Relaxed structures: SnSiO4

Films of SnSiO4 with (100) faces were cut to different thicknesses. Each has the bulk's composition, and bare surfaces. Indices refer to the conventional cell of the ordered crystal (P-421m). The in-plane lattice was held at the bulk's, and all atoms relaxed.

The (100) surface of SnSiO4 (P-421m), 4.5 Å film, relaxed in PBE (VASP):
12
Lattice="4.5253 0 0 0 5.9747 0 0 0 17.0953" pbc="T T F"
O 3.694 0.135 6.517
O 3.696 2.851 6.516
Si 4.135 1.493 7.325
O 1.235 1.492 7.59
Sn 3.954 4.48 7.576
O 1.388 4.479 8.159
O 3.651 1.496 8.936
Sn 1.691 1.495 9.519
O 3.498 4.483 9.506
Si 1.872 4.482 9.771
O 1.433 3.124 10.58
O 1.432 5.84 10.578

The (100) surface of SnSiO4 (P-421m), 6.8 Å film, relaxed in PBE (VASP):
18
Lattice="4.5253 0 0 0 5.9747 0 0 0 19.358" pbc="T T F"
O 4.165 5.603 6.405
O 3.649 2.245 6.504
Si 4.246 0.944 7.4
Sn 0.019 3.858 7.379
O 0.951 1.984 8.049
O 1.22 5.175 8.342
O 3.3 0.553 8.766
O 3.211 3.723 8.913
Sn 2.263 2.049 9.679
Si 2.263 5.006 9.679
O 1.314 3.723 10.445
O 1.226 0.553 10.592
O 3.305 5.175 11.016
O 3.574 1.984 11.309
Si 0.28 0.944 11.958
Sn 4.506 3.858 11.979
O 0.877 2.245 12.854
O 0.36 5.603 12.953

The (100) surface of SnSiO4 (P-421m), 9.1 Å film, relaxed in PBE (VASP):
24
Lattice="4.5253 0 0 0 5.9747 0 0 0 21.6206" pbc="T T F"
O 4.096 5.801 6.397
O 3.507 2.458 6.53
Si 4.119 1.142 7.381
Sn 4.432 4.058 7.397
O 0.846 2.143 8.03
O 1.203 5.241 8.324
O 3.208 0.71 8.746
O 3.214 3.924 9.021
Sn 2.13 2.208 9.657
Si 2.208 5.224 9.71
O 1.295 0.552 10.549
O 1.419 3.886 10.579
O 3.681 2.089 11.042
O 3.558 5.423 11.072
Si 4.471 0.751 11.911
Sn 4.392 3.767 11.964
O 0.951 2.051 12.599
O 0.946 5.265 12.875
O 3.466 0.733 13.296
O 3.109 3.831 13.59
Sn 2.169 1.917 14.223
Si 1.856 4.833 14.239
O 1.244 3.517 15.091
O 1.834 0.174 15.224
